Orthorhombic Sr3Ni6P2As4 from first principles

The starting structure is that of SrNi2P2 (Immm), with the P on one of its sites replaced by As.

VASP relaxed the atoms and the lattice in PBE, with PBE PAW potentials (P, Ni_pv, As, Sr_sv), a 520 eV cutoff, Gaussian smearing of 0.1 eV and 7×7×7 k-points along the computed cell's own vectors. The spins are collinear and spin–orbit coupling is left out, so no moment has an orbital part. An atom's moment is the part within a sphere round it, so the atoms' moments needn't add up to the cell's.

Computing times, on virtual CPUs of a shared server
Method | k-points | Work | Runs | Total CPU time
PBE (VASP) | 7×7×7 | 1 cell of 15 atoms, relaxed | 6 | 6 h
A total includes any relaxation, mostly from another method's geometry, and further runs for band edges, spin states, other properties or references, whose cells and meshes can differ.

The PBE formation energy is against the pure elements, each relaxed by the same method, and has no fitted corrections. In a test on known compounds, such values lay typically 0.05 eV per atom from measured enthalpies, and over 0.18 in one case of ten. It doesn't show whether the crystal is stable against other compounds.

The crystal is orthorhombic (Immm). Its 15-atom cell in fractional coordinates:
a, b, c = 4.061, 8.342, 8.342 Å; α, β, γ = 85.09°, 75.91°, 104.09°
P 0.385 0.385 0.615
P 0.615 0.615 0.385
Ni 0.7357 0.5897 0.1183
Ni 0.7799 0.2799 0.7201
Ni 0.2201 0.7201 0.2799
Ni 0.2643 0.1183 0.5897
Ni 0.2643 0.4103 0.8817
Ni 0.7357 0.8817 0.4103
As 0.6546 0.3224 0.0132
As 0.3454 0.6776 0.9868
As 0.6546 0.9868 0.6776
As 0.3454 0.0132 0.3224
Sr 0 0.3214 0.3214
Sr 0 0.6786 0.6786
Sr 0 0 0

Spin moments in μB, in the same order of atoms:
PBE: 0.00 0.00 0.00 0.00 0.00 0.00 0.00 0.00 0.00 0.00 0.00 0.00 0.00 0.00 0.00

Property | Method and value
Net spin moment of the 15-atom cell | PBE gives 0.00 μB
Formation energy | PBE gives −0.711 eV/atom
Volume | PBE gives 17.51 Å³ per atom

In PBE the state given has no atom with a moment of 0.1 μB or more, and no gap or one of under 0.1 eV. Its spins started with sizes of 1.5 μB on Ni. The crystal was first relaxed from a start with parallel spins, and two other patterns of signs were then tried at that geometry. Both ended with much the same moments as the first. An order that wasn't tried may lie lower. The relaxation kept the symmetry of the atoms and their starting spins. Any distortions of under 0.02 Å were then averaged out.